Relaxed structures: MnIr2Ni6

Films of MnIr2Ni6 were cut with (001), (010) or (100) faces. Each has the bulk's composition, and bare surfaces. Indices refer to the conventional cell of the ordered crystal (P-1). The in-plane lattice was held at the bulk's, and all atoms relaxed.

MnIr2Ni6 (P-1), spin-polarized, not the ground state, relaxed in PBEsol:
{"group": "P-1", "cell": {"a": 4.358, "b": 4.43, "c": 5.604, "alpha": 74.97, "beta": 82.88, "gamma": 80.41}, "sites": [["Ir", "2i", 0.4442, 0.2244, 0.1141], ["Mn", "1a", 0, 0, 0], ["Ni", "2i", 0.1095, 0.5509, 0.7701], ["Ni", "2i", 0.2219, 0.1109, 0.5533], ["Ni", "2i", 0.3296, 0.6677, 0.3389]]}

The (001) surface of MnIr2Ni6 (P-1), 10.8 Å film, spin-polarized, not the ground state, relaxed in r2SCAN:
18
Lattice="4.4696 0.0004 0 -0.732 4.3472 0 0 0 23.2105" pbc="T T F"
Ni 0.812 3.16 6.621
Ni 2.205 1.161 7.041
Ni 2.966 3.504 7.55
Ir -0.06 1.486 8.216
Mn 0.723 3.9 8.908
Ir 2.248 1.922 9.464
Ni 2.977 4.275 10.187
Ni -0.029 2.292 10.73
Ni 1.455 0.307 11.336
Ni 2.211 2.646 11.875
Ni 3.695 0.662 12.48
Ni -0.044 3.026 13.024
Ir 1.417 1.031 13.747
Mn 2.21 3.4 14.303
Ir 3.725 1.467 14.994
Ni -0.033 3.797 15.66
Ni 1.461 1.793 16.17
Ni 2.122 4.141 16.589

The (001) surface of MnIr2Ni6 (P-1), 10.8 Å film, spin-polarized, not the ground state, relaxed in PBEsol:
18
Lattice="4.4301 0 0 -0.7259 4.2971 0 0 0 23.2105" pbc="T T F"
Ni 0.767 3.14 6.698
Ni 2.193 1.139 7.119
Ni 2.929 3.483 7.68
Ir -0.04 1.473 8.267
Mn 0.727 3.853 8.927
Ir 2.208 1.889 9.522
Ni 2.968 4.208 10.163
Ni -0.017 2.264 10.728
Ni 1.451 0.296 11.324
Ni 2.182 2.624 11.886
Ni 3.65 0.655 12.482
Ni -0.061 3.009 13.048
Ir 1.425 1.03 13.688
Mn 2.18 3.364 14.283
Ir 3.672 1.447 14.944
Ni -0.021 3.733 15.53
Ni 1.44 1.78 16.092
Ni 2.14 4.076 16.512

The (010) surface of MnIr2Ni6 (P-1), 8.5 Å film, spin-polarized, not the ground state, relaxed in r2SCAN:
18
Lattice="4.4084 -0.0005 0 -0.7035 5.6457 0 0 0 21.0417" pbc="T T F"
Ni 2.968 4.977 6.683
Ni 2.201 2.668 7.076
Ir 1.478 0.154 7.381
Ni -0.041 3.499 7.949
Mn 3.675 1.121 8.347
Ni 2.197 4.331 8.885
Ir 1.439 1.966 9.341
Ni -0.009 5.184 9.822
Ni 3.654 2.88 10.293
Ni 2.923 0.364 10.749
Ni 1.475 3.707 11.22
Ir 0.73 1.278 11.7
Ni 3.676 4.559 12.156
Mn 2.902 2.123 12.695
Ni 1.506 5.391 13.093
Ir 0.691 3.091 13.661
Ni -0.033 0.577 13.965
Ni 2.905 3.913 14.359

The (100) surface of MnIr2Ni6 (P-1), 8.6 Å film, spin-polarized, not the ground state, relaxed in r2SCAN:
18
Lattice="5.6893 0.007 0 -1.1608 4.3163 0 0 0 21.0851" pbc="T T F"
Ir 5.055 0.755 6.587
Ni 3.33 2.488 7.028
Ni 1.754 4.318 7.487
Ni 1.203 1.834 7.863
Mn -0.572 3.655 8.25
Ni 4.452 1.246 8.895
Ni 2.781 3.065 9.364
Ni 2.259 0.627 9.815
Ir 0.539 2.462 10.298
Ir 5.633 0.027 10.787
Ni 3.913 1.862 11.27
Ni 2.231 3.74 11.721
Ni 1.72 1.243 12.19
Mn -0.106 3.143 12.835
Ni 4.969 0.655 13.222
Ni 3.258 2.488 13.598
Ni 1.682 4.317 14.057
Ir 1.117 1.734 14.498

The (100) surface of MnIr2Ni6 (P-1), 8.6 Å film, spin-polarized, not the ground state, relaxed in PBEsol:
18
Lattice="5.6038 0 0 -1.1486 4.2786 0 0 0 21.0851" pbc="T T F"
Ir 5 0.58 6.646
Ni 3.333 2.446 7.059
Ni 1.655 4.254 7.499
Ni 1.135 1.818 7.887
Mn -0.582 3.66 8.365
Ni 4.391 1.256 8.882
Ni 2.731 3.055 9.372
Ni 2.23 0.623 9.819
Ir 0.519 2.441 10.304
Ir 5.557 0.018 10.781
Ni 3.847 1.836 11.266
Ni 2.197 3.682 11.713
Ni 1.685 1.203 12.203
Mn -0.095 3.077 12.721
Ni 4.941 0.641 13.198
Ni 3.273 2.483 13.586
Ni 2.743 0.013 14.026
Ir 1.076 1.879 14.439
